Relaxed structures: PdSe2

In PdSe2, one Pd atom in 8 was replaced by Co, Cu or Au. All runs used one cell of 24 atoms, in which the atoms and the lattice relaxed.

Co substituting for Pd in PdSe2 (Pa-3), 1 in 8, relaxed in PBEsol (VASP):
{"group": "R-3", "cell": {"a": 8.611, "c": 21.18}, "sites": [["Co", "3a", 0, 0, 0], ["Pd", "3b", 0, 0, 0.5], ["Pd", "9d", 0, 0.5, 0.5], ["Pd", "9e", 0, 0.5, 0], ["Se", "6c", 0, 0, 0.1922], ["Se", "6c", 0, 0, 0.3088], ["Se", "18f", 0.01, 0.7535, 0.5638], ["Se", "18f", 0.01, 0.7701, 0.0599]]}

Cu substituting for Pd in PdSe2 (Pa-3), 1 in 8, relaxed in PBEsol (VASP):
{"group": "R-3", "cell": {"a": 8.696, "c": 21.207}, "sites": [["Cu", "3a", 0, 0, 0], ["Pd", "3b", 0, 0, 0.5], ["Pd", "9d", 0, 0.5, 0.5], ["Pd", "9e", 0, 0.5, 0], ["Se", "6c", 0, 0, 0.1919], ["Se", "6c", 0, 0, 0.3078], ["Se", "18f", 0.0119, 0.2549, 0.0633], ["Se", "18f", 0.016, 0.2575, 0.5645]]}

Au substituting for Pd in PdSe2 (Pa-3), 1 in 8, relaxed in PBEsol (VASP):
{"group": "R-3", "cell": {"a": 8.752, "c": 21.419}, "sites": [["Au", "3a", 0, 0, 0], ["Pd", "3b", 0, 0, 0.5], ["Pd", "9d", 0, 0.5, 0.5], ["Pd", "9e", 0, 0.5, 0], ["Se", "6c", 0, 0, 0.1923], ["Se", "6c", 0, 0, 0.3068], ["Se", "18f", 0.0135, 0.2658, 0.0665], ["Se", "18f", 0.0143, 0.2559, 0.5646]]}
